Computed properties of SrAu2ZnSn (C2)

SrAu2ZnSn was built from SrAu2ZnSn (I-4m2) by rearranging the Zn and Sn atoms into a pattern of space group C2.

Method
The geometry is from r2SCAN (VASP, 450 eV cutoff) under symmetry constraints. Values from PBEsol (Quantum ESPRESSO) and the machine-learned potential PET-OMat-S follow a separate relaxation.

Computing times, on virtual CPUs of a shared Intel Xeon server
Method | k-points | One run
r2SCAN (VASP) | 6×6×6 | not given
r2SCAN (GPAW) | 6×6×6 | 41 min on 8 CPUs
PBEsol (Quantum ESPRESSO) | 6×6×6 | not given
PET-OMat-S | n/a | under 1 s on 1 CPU
One run is the wall time to compute the 15-atom cell from scratch, at fixed geometry with those k-points, plus any analysis of its bands, orbitals and charges, which differs between methods.

The density of states is a broadened average over interpolated bands, and can be 20% or more from the value at the Fermi level itself. The k-mesh alone can make changes of about 3% in the density of states, so its trend here is hardly resolved.

Structure
{"space_group": "C2 (No. 5)", "abc_angstrom": [6.345, 18.897, 6.631], "angles": [90, 118.45, 90], "sites": [["Zn", "2b", 0, 0.418, 0.5], ["Zn", "2b", 0, 0.0782, 0.5], ["Sn", "2b", 0, 0.7535, 0.5], ["Sr", "2a", 0, 0.9998, 0], ["Sr", "2a", 0, 0.6659, 0], ["Sr", "2a", 0, 0.3344, 0], ["Zn", "2b", 0, 0.9201, 0.5], ["Sn", "2b", 0, 0.5784, 0.5], ["Sn", "2b", 0, 0.2515, 0.5], ["Au", "4c", 0.1194, 0.8427, 0.2364], ["Au", "4c", 0.1289, 0.4957, 0.236], ["Au", "4c", 0.1083, 0.1618, 0.2353]]}

Properties
Method | Formation energy (eV/atom) | Volume per atom (Å³) | Bulk modulus (GPa) | Density of states within 0.4 eV of E_F (states/eV per atom)
r2SCAN | −0.551 | 23.30 | n/a | 0.42
PBEsol | −0.513 | 22.67 | n/a | 0.44
PET-OMat-S | −0.523 | 24.07 | 56 | n/a

It has no band gap in r2SCAN.

Stability
At 0 K, PET-OMat-S finds no imaginary vibration in a supercell of 60 atoms. In r2SCAN another ordering, of space group F222, lies 7 meV/atom lower.